Relaxed structures: Cd5S2Se3

Biaxial strain was applied to Cd5S2Se3 in the (0001) plane. Positive strain is tensile. Indices refer to the conventional cell of the ordered crystal (R3m). On the cubic axes of the simpler crystal in which S and Se aren't told apart, (0001) is of the type {111}. The atoms and the rest of the lattice relaxed, so that the only stress is the imposed one.

Cd5S2Se3 (R3m), relaxed in vdW-DF2 (VASP):
{"group": "R3m", "cell": {"a": 4.418, "c": 54.166}, "sites": [["Cd", "3a", 0, 0, 0.0034], ["Cd", "3a", 0, 0, 0.1989], ["Cd", "3a", 0, 0, 0.4], ["Cd", "3a", 0, 0, 0.6012], ["Cd", "3a", 0, 0, 0.7967], ["S", "3a", 0, 0, 0.052], ["S", "3a", 0, 0, 0.4487], ["Se", "3a", 0, 0, 0.2497], ["Se", "3a", 0, 0, 0.6519], ["Se", "3a", 0, 0, 0.8475]]}

Cd5S2Se3 (R3m), -1% biaxial strain in the (0001) plane, relaxed in HSE06 (our DFT code):
{"group": "R3m", "cell": {"a": 4.226, "c": 52.807}, "sites": [["Cd", "3a", 0, 0, 0.0034], ["Cd", "3a", 0, 0, 0.1993], ["Cd", "3a", 0, 0, 0.4002], ["Cd", "3a", 0, 0, 0.6014], ["Cd", "3a", 0, 0, 0.7971], ["S", "3a", 0, 0, 0.0516], ["S", "3a", 0, 0, 0.4485], ["Se", "3a", 0, 0, 0.2495], ["Se", "3a", 0, 0, 0.6515], ["Se", "3a", 0, 0, 0.8474]]}

Cd5S2Se3 (R3m), -1% biaxial strain in the (0001) plane, relaxed in PBEsol (our DFT code):
{"group": "R3m", "cell": {"a": 4.183, "c": 52.291}, "sites": [["Cd", "3a", 0, 0, 0.0036], ["Cd", "3a", 0, 0, 0.1993], ["Cd", "3a", 0, 0, 0.4002], ["Cd", "3a", 0, 0, 0.6014], ["Cd", "3a", 0, 0, 0.797], ["S", "3a", 0, 0, 0.0517], ["S", "3a", 0, 0, 0.4485], ["Se", "3a", 0, 0, 0.2494], ["Se", "3a", 0, 0, 0.6515], ["Se", "3a", 0, 0, 0.8473]]}

Cd5S2Se3 (R3m), -1% biaxial strain in the (0001) plane, relaxed in r2SCAN (our DFT code):
{"group": "R3m", "cell": {"a": 4.22, "c": 52.742}, "sites": [["Cd", "3a", 0, 0, 0.2029], ["Cd", "3a", 0, 0, 0.3986], ["Cd", "3a", 0, 0, 0.5998], ["Cd", "3a", 0, 0, 0.8007], ["Cd", "3a", 0, 0, 0.9965], ["S", "3a", 0, 0, 0.5515], ["S", "3a", 0, 0, 0.9484], ["Se", "3a", 0, 0, 0.1526], ["Se", "3a", 0, 0, 0.3485], ["Se", "3a", 0, 0, 0.7506]]}

Cd5S2Se3 (R3m), -1% biaxial strain in the (0001) plane, relaxed in vdW-DF2 (VASP):
{"group": "R3m", "cell": {"a": 4.374, "c": 54.611}, "sites": [["Cd", "3a", 0, 0, 0.2031], ["Cd", "3a", 0, 0, 0.3986], ["Cd", "3a", 0, 0, 0.5998], ["Cd", "3a", 0, 0, 0.8008], ["Cd", "3a", 0, 0, 0.9964], ["S", "3a", 0, 0, 0.5516], ["S", "3a", 0, 0, 0.9482], ["Se", "3a", 0, 0, 0.1527], ["Se", "3a", 0, 0, 0.3483], ["Se", "3a", 0, 0, 0.7505]]}

Cd5S2Se3 (R3m), -0.5% biaxial strain in the (0001) plane, relaxed in HSE06 (our DFT code):
{"group": "R3m", "cell": {"a": 4.248, "c": 52.586}, "sites": [["Cd", "3a", 0, 0, 0.203], ["Cd", "3a", 0, 0, 0.3988], ["Cd", "3a", 0, 0, 0.5999], ["Cd", "3a", 0, 0, 0.8008], ["Cd", "3a", 0, 0, 0.9967], ["S", "3a", 0, 0, 0.5514], ["S", "3a", 0, 0, 0.9483], ["Se", "3a", 0, 0, 0.1524], ["Se", "3a", 0, 0, 0.3483], ["Se", "3a", 0, 0, 0.7504]]}

Cd5S2Se3 (R3m), -0.5% biaxial strain in the (0001) plane, relaxed in PBEsol (our DFT code):
{"group": "R3m", "cell": {"a": 4.204, "c": 52.057}, "sites": [["Cd", "3a", 0, 0, 0.0034], ["Cd", "3a", 0, 0, 0.1992], ["Cd", "3a", 0, 0, 0.4001], ["Cd", "3a", 0, 0, 0.6013], ["Cd", "3a", 0, 0, 0.7969], ["S", "3a", 0, 0, 0.0518], ["S", "3a", 0, 0, 0.4486], ["Se", "3a", 0, 0, 0.2496], ["Se", "3a", 0, 0, 0.6517], ["Se", "3a", 0, 0, 0.8474]]}

Cd5S2Se3 (R3m), -0.5% biaxial strain in the (0001) plane, relaxed in r2SCAN (our DFT code):
{"group": "R3m", "cell": {"a": 4.241, "c": 52.506}, "sites": [["Cd", "3a", 0, 0, 0.0034], ["Cd", "3a", 0, 0, 0.1992], ["Cd", "3a", 0, 0, 0.4001], ["Cd", "3a", 0, 0, 0.6013], ["Cd", "3a", 0, 0, 0.797], ["S", "3a", 0, 0, 0.0518], ["S", "3a", 0, 0, 0.4486], ["Se", "3a", 0, 0, 0.2496], ["Se", "3a", 0, 0, 0.6517], ["Se", "3a", 0, 0, 0.8475]]}

Cd5S2Se3 (R3m), -0.5% biaxial strain in the (0001) plane, relaxed in vdW-DF2 (VASP):
{"group": "R3m", "cell": {"a": 4.396, "c": 54.385}, "sites": [["Cd", "3a", 0, 0, 0.0035], ["Cd", "3a", 0, 0, 0.1991], ["Cd", "3a", 0, 0, 0.4001], ["Cd", "3a", 0, 0, 0.6013], ["Cd", "3a", 0, 0, 0.7968], ["S", "3a", 0, 0, 0.0519], ["S", "3a", 0, 0, 0.4486], ["Se", "3a", 0, 0, 0.2496], ["Se", "3a", 0, 0, 0.6518], ["Se", "3a", 0, 0, 0.8474]]}

Cd5S2Se3 (R3m), +0.5% biaxial strain in the (0001) plane, relaxed in HSE06 (our DFT code):
{"group": "R3m", "cell": {"a": 4.29, "c": 52.149}, "sites": [["Cd", "3a", 0, 0, 0.003], ["Cd", "3a", 0, 0, 0.1989], ["Cd", "3a", 0, 0, 0.3999], ["Cd", "3a", 0, 0, 0.601], ["Cd", "3a", 0, 0, 0.7968], ["S", "3a", 0, 0, 0.0519], ["S", "3a", 0, 0, 0.4489], ["Se", "3a", 0, 0, 0.2499], ["Se", "3a", 0, 0, 0.6519], ["Se", "3a", 0, 0, 0.8478]]}

Cd5S2Se3 (R3m), +0.5% biaxial strain in the (0001) plane, relaxed in PBEsol (our DFT code):
{"group": "R3m", "cell": {"a": 4.246, "c": 51.593}, "sites": [["Cd", "3a", 0, 0, 0.0032], ["Cd", "3a", 0, 0, 0.1989], ["Cd", "3a", 0, 0, 0.3998], ["Cd", "3a", 0, 0, 0.601], ["Cd", "3a", 0, 0, 0.7966], ["S", "3a", 0, 0, 0.0521], ["S", "3a", 0, 0, 0.4489], ["Se", "3a", 0, 0, 0.2498], ["Se", "3a", 0, 0, 0.652], ["Se", "3a", 0, 0, 0.8477]]}

Cd5S2Se3 (R3m), +0.5% biaxial strain in the (0001) plane, relaxed in r2SCAN (our DFT code):
{"group": "R3m", "cell": {"a": 4.284, "c": 52.039}, "sites": [["Cd", "3a", 0, 0, 0.0031], ["Cd", "3a", 0, 0, 0.1989], ["Cd", "3a", 0, 0, 0.3998], ["Cd", "3a", 0, 0, 0.601], ["Cd", "3a", 0, 0, 0.7967], ["S", "3a", 0, 0, 0.052], ["S", "3a", 0, 0, 0.4489], ["Se", "3a", 0, 0, 0.2499], ["Se", "3a", 0, 0, 0.652], ["Se", "3a", 0, 0, 0.8478]]}

Cd5S2Se3 (R3m), +0.5% biaxial strain in the (0001) plane, relaxed in vdW-DF2 (VASP):
{"group": "R3m", "cell": {"a": 4.44, "c": 53.94}, "sites": [["Cd", "3a", 0, 0, 0.2034], ["Cd", "3a", 0, 0, 0.399], ["Cd", "3a", 0, 0, 0.6001], ["Cd", "3a", 0, 0, 0.8012], ["Cd", "3a", 0, 0, 0.9968], ["S", "3a", 0, 0, 0.5512], ["S", "3a", 0, 0, 0.9479], ["Se", "3a", 0, 0, 0.1523], ["Se", "3a", 0, 0, 0.3479], ["Se", "3a", 0, 0, 0.7502]]}

Cd5S2Se3 (R3m), +1% biaxial strain in the (0001) plane, relaxed in HSE06 (our DFT code):
{"group": "R3m", "cell": {"a": 4.312, "c": 51.934}, "sites": [["Cd", "3a", 0, 0, 0.0029], ["Cd", "3a", 0, 0, 0.1988], ["Cd", "3a", 0, 0, 0.3998], ["Cd", "3a", 0, 0, 0.6008], ["Cd", "3a", 0, 0, 0.7967], ["S", "3a", 0, 0, 0.0521], ["S", "3a", 0, 0, 0.449], ["Se", "3a", 0, 0, 0.25], ["Se", "3a", 0, 0, 0.652], ["Se", "3a", 0, 0, 0.848]]}

Cd5S2Se3 (R3m), +1% biaxial strain in the (0001) plane, relaxed in PBEsol (our DFT code):
{"group": "R3m", "cell": {"a": 4.267, "c": 51.364}, "sites": [["Cd", "3a", 0, 0, 0.2035], ["Cd", "3a", 0, 0, 0.3991], ["Cd", "3a", 0, 0, 0.6003], ["Cd", "3a", 0, 0, 0.8013], ["Cd", "3a", 0, 0, 0.997], ["S", "3a", 0, 0, 0.551], ["S", "3a", 0, 0, 0.9478], ["Se", "3a", 0, 0, 0.1521], ["Se", "3a", 0, 0, 0.3479], ["Se", "3a", 0, 0, 0.75]]}

Cd5S2Se3 (R3m), +1% biaxial strain in the (0001) plane, relaxed in r2SCAN (our DFT code):
{"group": "R3m", "cell": {"a": 4.305, "c": 51.808}, "sites": [["Cd", "3a", 0, 0, 0.2034], ["Cd", "3a", 0, 0, 0.3992], ["Cd", "3a", 0, 0, 0.6003], ["Cd", "3a", 0, 0, 0.8013], ["Cd", "3a", 0, 0, 0.997], ["S", "3a", 0, 0, 0.551], ["S", "3a", 0, 0, 0.9478], ["Se", "3a", 0, 0, 0.1521], ["Se", "3a", 0, 0, 0.3479], ["Se", "3a", 0, 0, 0.75]]}

Cd5S2Se3 (R3m), +1% biaxial strain in the (0001) plane, relaxed in vdW-DF2 (VASP):
{"group": "R3m", "cell": {"a": 4.462, "c": 53.721}, "sites": [["Cd", "3a", 0, 0, 0.0031], ["Cd", "3a", 0, 0, 0.1987], ["Cd", "3a", 0, 0, 0.3998], ["Cd", "3a", 0, 0, 0.6009], ["Cd", "3a", 0, 0, 0.7965], ["S", "3a", 0, 0, 0.0522], ["S", "3a", 0, 0, 0.4489], ["Se", "3a", 0, 0, 0.25], ["Se", "3a", 0, 0, 0.6522], ["Se", "3a", 0, 0, 0.8478]]}

Cd5S2Se3 (R3m), +1% biaxial strain in the (0001) plane, other dimensions held, relaxed in HSE06 (our DFT code):
{"group": "R3m", "cell": {"a": 4.312, "c": 52.367}, "sites": [["Cd", "3a", 0, 0, 0.003], ["Cd", "3a", 0, 0, 0.1989], ["Cd", "3a", 0, 0, 0.3999], ["Cd", "3a", 0, 0, 0.6009], ["Cd", "3a", 0, 0, 0.7968], ["S", "3a", 0, 0, 0.0519], ["S", "3a", 0, 0, 0.4489], ["Se", "3a", 0, 0, 0.2499], ["Se", "3a", 0, 0, 0.6519], ["Se", "3a", 0, 0, 0.8479]]}

Cd5S2Se3 (R3m), +1% biaxial strain in the (0001) plane, other dimensions held, relaxed in PBEsol (our DFT code):
{"group": "R3m", "cell": {"a": 4.267, "c": 51.824}, "sites": [["Cd", "3a", 0, 0, 0.2033], ["Cd", "3a", 0, 0, 0.399], ["Cd", "3a", 0, 0, 0.6002], ["Cd", "3a", 0, 0, 0.8011], ["Cd", "3a", 0, 0, 0.9969], ["S", "3a", 0, 0, 0.5511], ["S", "3a", 0, 0, 0.948], ["Se", "3a", 0, 0, 0.1522], ["Se", "3a", 0, 0, 0.348], ["Se", "3a", 0, 0, 0.7501]]}

Cd5S2Se3 (R3m), +1% biaxial strain in the (0001) plane, other dimensions held, relaxed in r2SCAN (our DFT code):
{"group": "R3m", "cell": {"a": 4.305, "c": 52.277}, "sites": [["Cd", "3a", 0, 0, 0.2033], ["Cd", "3a", 0, 0, 0.399], ["Cd", "3a", 0, 0, 0.6001], ["Cd", "3a", 0, 0, 0.8011], ["Cd", "3a", 0, 0, 0.9969], ["S", "3a", 0, 0, 0.5511], ["S", "3a", 0, 0, 0.948], ["Se", "3a", 0, 0, 0.1522], ["Se", "3a", 0, 0, 0.348], ["Se", "3a", 0, 0, 0.7501]]}

Cd5S2Se3 (R3m), +1% biaxial strain in the (0001) plane, other dimensions held, relaxed in vdW-DF2 (VASP):
{"group": "R3m", "cell": {"a": 4.462, "c": 54.172}, "sites": [["Cd", "3a", 0, 0, 0.0032], ["Cd", "3a", 0, 0, 0.1988], ["Cd", "3a", 0, 0, 0.3999], ["Cd", "3a", 0, 0, 0.601], ["Cd", "3a", 0, 0, 0.7966], ["S", "3a", 0, 0, 0.052], ["S", "3a", 0, 0, 0.4488], ["Se", "3a", 0, 0, 0.2499], ["Se", "3a", 0, 0, 0.6521], ["Se", "3a", 0, 0, 0.8477]]}
